Relaxed structures: ZrN

In ZrN, a fraction x of the N atoms was replaced by C. Every composition used one cell of 12 atoms with 6 of these sites, and the atoms and the lattice relaxed.

ZrC (P63/mmc), relaxed in PBEsol:
{"group": "P6_3/mmc", "cell": {"a": 3.343, "c": 5.252}, "sites": [["C", "2a", 0, 0, 0], ["Zr", "2c", "1/3", "2/3", 0.25]]}
